Relaxed structures: Ba3ZrTiSnO9

In Ba3ZrTiSnO9, every Ti atom was replaced by Nb or Hf. Each began in the structure of Ba3ZrTiSnO9, and the atoms and the lattice relaxed within its symmetry.

Ba3ZrTiSnO9 (Amm2), unstable to distortion according to a learned potential, relaxed in PBE (VASP):
{"group": "Amm2", "cell": {"a": 4.175, "b": 5.859, "c": 17.582}, "sites": [["Ba", "2b", 0.5, 0, 0.3345], ["Ba", "2b", 0.5, 0, 0.6699], ["Ba", "2b", 0.5, 0, 0.994], ["O", "2b", 0.5, 0, 0.1713], ["O", "2b", 0.5, 0, 0.4979], ["O", "2b", 0.5, 0, 0.833], ["O", "4d", 0, 0.2394, 0.7536], ["O", "4d", 0, 0.2424, 0.9141], ["O", "4d", 0, 0.2488, 0.5834], ["Sn", "2a", 0, 0, 0.4983], ["Ti", "2a", 0, 0, 0.832], ["Zr", "2a", 0, 0, 0.1669]]}
